Relaxed structures: NiBr2

A uniaxial stress strained a sheet of NiBr2 in its plane, at right angles to a shortest lattice vector. Positive strain is tensile. The atoms and the rest of the lattice relaxed, so that the only stress is the imposed one.

A sheet of NiBr2, -2% uniaxial strain in its plane, at right angles to a shortest lattice vector, spin-polarized, relaxed in PBEsol (VASP):
3
Lattice="3.059 -1.8123 0 0 3.6246 0 0 0 15.8135" pbc="T T F"
Br 2.049 0 6.514
Ni 0 0 7.907
Br 1.01 1.812 9.3

A sheet of NiBr2, -1% uniaxial strain in its plane, at right angles to a shortest lattice vector, spin-polarized, relaxed in PBEsol (VASP):
3
Lattice="3.0902 -1.8072 0 0 3.6145 0 0 0 15.8135" pbc="T T F"
Br 2.065 0 6.519
Ni 0 0 7.907
Br 1.026 1.807 9.294

A sheet of NiBr2, +1% uniaxial strain in its plane, at right angles to a shortest lattice vector, spin-polarized, relaxed in PBEsol (VASP):
3
Lattice="3.1526 -1.7973 0 0 3.5945 0 0 0 15.8135" pbc="T T F"
Br 2.098 0 6.53
Ni 0 0 7.907
Br 1.055 1.797 9.284

A sheet of NiBr2, +2% uniaxial strain in its plane, at right angles to a shortest lattice vector, spin-polarized, relaxed in PBEsol (VASP):
3
Lattice="3.1838 -1.7928 0 0 3.5856 0 0 0 15.8135" pbc="T T F"
Br 2.116 0 6.535
Ni 0 0 7.907
Br 1.068 1.793 9.278

A sheet of NiBr2, +2% uniaxial strain in its plane, at right angles to a shortest lattice vector, other dimensions held, spin-polarized, relaxed in PBEsol (VASP):
3
Lattice="3.1838 -1.8021 0 0 3.6043 0 0 0 15.8135" pbc="T T F"
Br 2.118 0 6.539
Ni 0 0 7.907
Br 1.066 1.802 9.275
